Relaxed structures: AlRu

The amount of Nb in AlRu was varied, by putting it in place of one Al atom in cells of 32, 16 and 8 atoms. In each cell the atoms and the lattice relaxed.

Nb substituting for Al in AlRu (Pm-3m), 6.25% Nb, relaxed in r2SCAN (VASP):
{"group": "Fm-3m", "cell": {"a": 11.981}, "sites": [["Al", "4a", 0, 0, 0], ["Al", "8c", 0.25, 0.25, 0.25], ["Al", "24d", 0, 0.25, 0.25], ["Al", "24e", 0, 0, 0.2487], ["Nb", "4b", 0, 0, 0.5], ["Ru", "32f", 0.1251, 0.1251, 0.1251], ["Ru", "32f", 0.1265, 0.1265, 0.3735]]}

Nb substituting for Al in AlRu (Pm-3m), 6.25% Nb, relaxed in PBE (VASP):
{"group": "Fm-3m", "cell": {"a": 12.06}, "sites": [["Al", "4a", 0, 0, 0], ["Al", "8c", 0.25, 0.25, 0.25], ["Al", "24d", 0, 0.25, 0.25], ["Al", "24e", 0, 0, 0.249], ["Nb", "4b", 0, 0, 0.5], ["Ru", "32f", 0.1251, 0.1251, 0.1251], ["Ru", "32f", 0.1265, 0.1265, 0.3735]]}

Nb substituting for Al in AlRu (Pm-3m), 6.25% Nb, relaxed in rev-vdW-DF2 (CP2K):
{"group": "Fm-3m", "cell": {"a": 12.061}, "sites": [["Al", "4a", 0, 0, 0], ["Al", "8c", 0.25, 0.25, 0.25], ["Al", "24d", 0, 0.25, 0.25], ["Al", "24e", 0, 0, 0.249], ["Nb", "4b", 0, 0, 0.5], ["Ru", "32f", 0.1251, 0.1251, 0.1251], ["Ru", "32f", 0.1265, 0.1265, 0.3735]]}

Nb substituting for Al in AlRu (Pm-3m), 12.5% Nb, relaxed in r2SCAN (VASP):
{"group": "Pm-3m", "cell": {"a": 6.014}, "sites": [["Al", "1b", 0.5, 0.5, 0.5], ["Al", "3c", 0, 0.5, 0.5], ["Al", "3d", 0, 0, 0.5], ["Nb", "1a", 0, 0, 0], ["Ru", "8g", 0.253, 0.253, 0.253]]}

Nb substituting for Al in AlRu (Pm-3m), 12.5% Nb, relaxed in PBE (VASP):
{"group": "Pm-3m", "cell": {"a": 6.052}, "sites": [["Al", "1b", 0.5, 0.5, 0.5], ["Al", "3c", 0, 0.5, 0.5], ["Al", "3d", 0, 0, 0.5], ["Nb", "1a", 0, 0, 0], ["Ru", "8g", 0.2531, 0.2531, 0.2531]]}

Nb substituting for Al in AlRu (Pm-3m), 12.5% Nb, relaxed in rev-vdW-DF2 (CP2K):
{"group": "Pm-3m", "cell": {"a": 6.052}, "sites": [["Al", "1b", 0.5, 0.5, 0.5], ["Al", "3c", 0, 0.5, 0.5], ["Al", "3d", 0, 0, 0.5], ["Nb", "1a", 0, 0, 0], ["Ru", "8g", 0.2532, 0.2532, 0.2532]]}

Nb substituting for Al in AlRu (Pm-3m), 25% Nb, relaxed in r2SCAN (VASP):
{"group": "Im-3m", "cell": {"a": 6.061}, "sites": [["Al", "6b", 0, 0, 0.5], ["Nb", "2a", 0, 0, 0], ["Ru", "8c", 0.25, 0.25, 0.25]]}

Nb substituting for Al in AlRu (Pm-3m), 25% Nb, relaxed in PBE (VASP):
{"group": "Im-3m", "cell": {"a": 6.096}, "sites": [["Al", "6b", 0, 0, 0.5], ["Nb", "2a", 0, 0, 0], ["Ru", "8c", 0.25, 0.25, 0.25]]}

Nb substituting for Al in AlRu (Pm-3m), 25% Nb, relaxed in PBEsol (ABINIT):
{"group": "Im-3m", "cell": {"a": 6.042}, "sites": [["Al", "6b", 0, 0, 0.5], ["Nb", "2a", 0, 0, 0], ["Ru", "8c", 0.25, 0.25, 0.25]]}

Nb substituting for Al in AlRu (Pm-3m), 25% Nb, relaxed in rSCAN (GPAW):
{"group": "Im-3m", "cell": {"a": 6.063}, "sites": [["Al", "6b", 0, 0, 0.5], ["Nb", "2a", 0, 0, 0], ["Ru", "8c", 0.25, 0.25, 0.25]]}

Nb substituting for Al in AlRu (Pm-3m), 25% Nb, relaxed in rev-vdW-DF2 (CP2K):
{"group": "Im-3m", "cell": {"a": 6.097}, "sites": [["Al", "6b", 0, 0, 0.5], ["Nb", "2a", 0, 0, 0], ["Ru", "8c", 0.25, 0.25, 0.25]]}
